Relaxed structures: TaNbO4

One point defect at a time was put into TaNbO4: O vacancy (site 2 of 4); O vacancy (site 4 of 4). The perfect cell has 24 atoms. Its lattice was held, and the atoms relaxed.

TaNbO4 (I41), relaxed in HSE06:
{"group": "I4_1", "cell": {"a": 9.695, "c": 5.946}, "sites": [["Nb", "8b", 0.0113, 0.2613, 0.4005], ["O", "8b", 0.0991, 0.1509, 0.1153], ["O", "8b", 0.1025, 0.6508, 0.1229], ["O", "8b", 0.1103, 0.1378, 0.6392], ["O", "8b", 0.1113, 0.6354, 0.6238], ["Ta", "8b", 0.0099, 0.7558, 0.8484]]}

TaNbO4 (I41), relaxed in PBEsol:
{"group": "I4_1", "cell": {"a": 9.609, "c": 5.991}, "sites": [["Nb", "8b", 0.0132, 0.2557, 0.399], ["O", "8b", 0.1008, 0.1526, 0.1085], ["O", "8b", 0.104, 0.6535, 0.1309], ["O", "8b", 0.1071, 0.1344, 0.6502], ["O", "8b", 0.1077, 0.6337, 0.6097], ["Ta", "8b", 0.0115, 0.7529, 0.8517]]}

TaNbO4 (I41), relaxed in r2SCAN:
{"group": "I4_1", "cell": {"a": 9.681, "c": 5.986}, "sites": [["Nb", "8b", 0.0121, 0.2589, 0.4006], ["O", "8b", 0.1, 0.1515, 0.1114], ["O", "8b", 0.1038, 0.6519, 0.1261], ["O", "8b", 0.1092, 0.1356, 0.645], ["O", "8b", 0.11, 0.6343, 0.6171], ["Ta", "8b", 0.0105, 0.7548, 0.8498]]}

TaNbO4 (I41), relaxed in r2SCAN+rVV10:
{"group": "I4_1", "cell": {"a": 9.653, "c": 5.98}, "sites": [["Nb", "8b", 0.0124, 0.2586, 0.4002], ["O", "8b", 0.0999, 0.1519, 0.1109], ["O", "8b", 0.1038, 0.6522, 0.1268], ["O", "8b", 0.1089, 0.1352, 0.646], ["O", "8b", 0.1098, 0.634, 0.6161], ["Ta", "8b", 0.0107, 0.7544, 0.85]]}

A neutral O vacancy (site 2 of 4) in TaNbO4 (I41), 24-atom cell, relaxed in HSE06:
23
Lattice="0 0 -5.9458 4.8476 -4.8476 -2.9729 -4.8476 -4.8476 -2.9729" pbc="T T T"
O 0.97 -8.211 -9.785
O -1.066 -6.287 -9.799
O 1.434 -5.744 -8.386
O -3.437 -5.761 -8.186
O -1.526 -3.842 -8.231
O 3.385 -3.884 -8.09
Nb 0.133 -7.258 -8.005
O -1.082 -6.179 -6.69
Nb 2.279 -5.289 -6.702
O 1.053 -3.601 -6.659
O -1.074 -1.36 -6.65
Nb -2.543 -4.71 -6.469
Ta 0.079 -7.212 -5.396
Ta 0.098 -2.387 -5.369
O 3.396 -3.921 -5.317
O -3.551 -5.933 -5.184
O -1.284 -3.785 -5.068
O 1.443 -5.765 -5.013
Ta -2.357 -4.938 -3.807
O -0.992 -1.476 -3.761
Ta 2.597 -4.538 -3.729
O 1.07 -3.333 -3.742
Nb -0.06 -2.533 -2.07

A neutral O vacancy (site 2 of 4) in TaNbO4 (I41), 24-atom cell, relaxed in PBEsol:
23
Lattice="0 0 -5.9911 4.8045 -4.8045 -2.9956 -4.8045 -4.8045 -2.9956" pbc="T T T"
O 0.957 -8.119 -9.871
O -1.065 -6.245 -9.873
O 1.423 -5.721 -8.457
O -1.547 -3.797 -8.309
O -3.402 -5.69 -8.213
Nb 0.1 -7.237 -8.092
O 3.347 -3.842 -8.111
O -1.062 -6.099 -6.771
Nb 2.25 -5.242 -6.763
O 1.044 -3.584 -6.709
O -1.055 -1.335 -6.691
Nb -2.487 -4.645 -6.524
Ta 0.036 -7.175 -5.423
O 3.375 -3.868 -5.415
Ta 0.093 -2.381 -5.394
O -3.513 -5.858 -5.28
O 1.431 -5.725 -5.058
O -1.272 -3.766 -5.046
Ta -2.37 -4.894 -3.807
Ta 2.621 -4.487 -3.769
O 1.07 -3.306 -3.753
O -0.957 -1.474 -3.782
Nb -0.045 -2.5 -2.079

A neutral O vacancy (site 2 of 4) in TaNbO4 (I41), 24-atom cell, relaxed in r2SCAN:
23
Lattice="0 0 -5.9862 4.8403 -4.8403 -2.9931 -4.8403 -4.8403 -2.9931" pbc="T T T"
O 0.963 -8.189 -9.858
O -1.073 -6.285 -9.87
O 1.43 -5.743 -8.445
O -1.539 -3.832 -8.298
O -3.432 -5.743 -8.233
Nb 0.122 -7.272 -8.067
O 3.379 -3.87 -8.135
O -1.075 -6.162 -6.745
Nb 2.272 -5.278 -6.749
O 1.057 -3.601 -6.701
O -1.076 -1.351 -6.69
Nb -2.527 -4.693 -6.511
Ta 0.062 -7.215 -5.426
O 3.396 -3.909 -5.367
Ta 0.096 -2.387 -5.399
O -3.544 -5.922 -5.25
O -1.272 -3.786 -5.075
O 1.438 -5.763 -5.049
Ta -2.363 -4.93 -3.82
Ta 2.606 -4.527 -3.756
O 1.075 -3.33 -3.766
O -0.978 -1.475 -3.786
Nb -0.053 -2.523 -2.077

A neutral O vacancy (site 2 of 4) in TaNbO4 (I41), 24-atom cell, relaxed in r2SCAN+rVV10:
23
Lattice="0 0 -5.9804 4.8267 -4.8267 -2.9902 -4.8267 -4.8267 -2.9902" pbc="T T T"
O 0.96 -8.164 -9.852
O -1.071 -6.272 -9.857
O 1.421 -5.728 -8.443
O -1.539 -3.819 -8.289
O -3.422 -5.722 -8.22
Nb 0.116 -7.257 -8.066
O 3.366 -3.862 -8.118
O -1.075 -6.14 -6.742
Nb 2.263 -5.267 -6.748
O 1.058 -3.593 -6.692
O -1.076 -1.349 -6.682
Nb -2.517 -4.676 -6.504
Ta 0.057 -7.196 -5.42
O 3.389 -3.896 -5.374
Ta 0.098 -2.381 -5.392
O -3.533 -5.903 -5.244
O -1.262 -3.779 -5.063
O 1.434 -5.746 -5.044
Ta -2.361 -4.913 -3.814
Ta 2.607 -4.512 -3.757
O 1.074 -3.319 -3.759
O -0.969 -1.471 -3.779
Nb -0.051 -2.517 -2.076

A neutral O vacancy (site 4 of 4) in TaNbO4 (I41), 24-atom cell, relaxed in HSE06:
23
Lattice="0 0 -5.9458 4.8476 -4.8476 -2.9729 -4.8476 -4.8476 -2.9729" pbc="T T T"
O 0.944 -8.263 -9.663
O -1.005 -6.309 -9.737
O -1.375 -3.786 -8.259
O 1.41 -5.795 -8.229
O 3.384 -3.872 -8.184
Nb 0.05 -7.149 -8.035
Nb -2.562 -4.785 -6.869
O 1.085 -8.352 -6.751
O 1.076 -3.56 -6.668
O -1.109 -6.188 -6.579
O -1.1 -1.34 -6.554
Nb 2.502 -4.961 -6.531
Ta -0.08 -7.379 -5.368
O -1.402 -3.834 -5.264
Ta -0.065 -2.523 -5.291
O -3.424 -5.809 -5.24
O 3.499 -3.763 -5.215
O 1.346 -5.965 -5.108
Ta 2.365 -4.78 -3.869
O -0.894 -1.417 -3.769
O 1.025 -3.334 -3.727
Ta -2.4 -4.991 -3.578
Nb 0.086 -2.331 -2.018

A neutral O vacancy (site 4 of 4) in TaNbO4 (I41), 24-atom cell, relaxed in PBEsol:
23
Lattice="0 0 -5.9911 4.8045 -4.8045 -2.9956 -4.8045 -4.8045 -2.9956" pbc="T T T"
O -0.991 -6.266 -9.852
O 0.964 -8.163 -9.694
O 1.358 -5.716 -8.334
O 3.353 -3.864 -8.2
Nb -0.045 -7.058 -8.13
O 1.052 -8.242 -6.881
Nb -2.482 -4.792 -6.92
O 1.039 -3.516 -6.789
Nb 2.426 -4.933 -6.593
O -1.037 -6.143 -6.522
O -1.07 -1.327 -6.521
Ta -0.019 -7.38 -5.351
O 3.447 -3.73 -5.362
O -3.413 -5.734 -5.316
O -1.378 -3.816 -5.273
Ta -0.036 -2.521 -5.294
O 1.35 -5.928 -5.1
Ta 2.382 -4.742 -3.881
O -0.879 -1.415 -3.823
O 1.05 -3.262 -3.724
Ta -2.411 -4.947 -3.605
O -1.369 -3.728 -2.374
Nb 0.036 -2.282 -2.048

A neutral O vacancy (site 4 of 4) in TaNbO4 (I41), 24-atom cell, relaxed in r2SCAN:
23
Lattice="0 0 -5.9862 4.8403 -4.8403 -2.9931 -4.8403 -4.8403 -2.9931" pbc="T T T"
O -1.005 -6.302 -9.816
O 0.953 -8.238 -9.707
O 1.393 -5.775 -8.308
O 3.386 -3.872 -8.224
Nb 0.024 -7.13 -8.092
Nb -2.545 -4.795 -6.92
O 1.087 -8.328 -6.832
O 1.065 -3.566 -6.752
O -1.093 -6.177 -6.576
Nb 2.475 -4.957 -6.577
O -1.102 -1.338 -6.559
Ta -0.059 -7.382 -5.382
O -3.428 -5.79 -5.294
O -1.39 -3.836 -5.306
O 3.491 -3.754 -5.294
Ta -0.06 -2.531 -5.306
O 1.348 -5.964 -5.113
Ta 2.38 -4.774 -3.887
O -0.881 -1.416 -3.811
O 1.04 -3.311 -3.743
Ta -2.419 -4.993 -3.602
O -1.378 -3.773 -2.348
Nb 0.07 -2.318 -2.026

A neutral O vacancy (site 4 of 4) in TaNbO4 (I41), 24-atom cell, relaxed in r2SCAN+rVV10:
23
Lattice="0 0 -5.9804 4.8267 -4.8267 -2.9902 -4.8267 -4.8267 -2.9902" pbc="T T T"
O -1 -6.287 -9.809
O 0.952 -8.212 -9.694
O 1.388 -5.754 -8.302
O 3.374 -3.863 -8.212
Nb 0.017 -7.105 -8.087
Nb -2.535 -4.788 -6.916
O 1.083 -8.303 -6.833
O 1.059 -3.556 -6.748
O -1.087 -6.157 -6.56
Nb 2.466 -4.948 -6.573
O -1.098 -1.334 -6.544
Ta -0.054 -7.368 -5.373
O -3.422 -5.772 -5.291
O -1.387 -3.826 -5.292
O 3.481 -3.743 -5.296
Ta -0.053 -2.524 -5.3
O 1.344 -5.949 -5.104
Ta 2.376 -4.759 -3.884
O -0.876 -1.411 -3.809
O 1.041 -3.297 -3.734
Ta -2.416 -4.981 -3.601
O -1.374 -3.759 -2.351
Nb 0.063 -2.311 -2.027
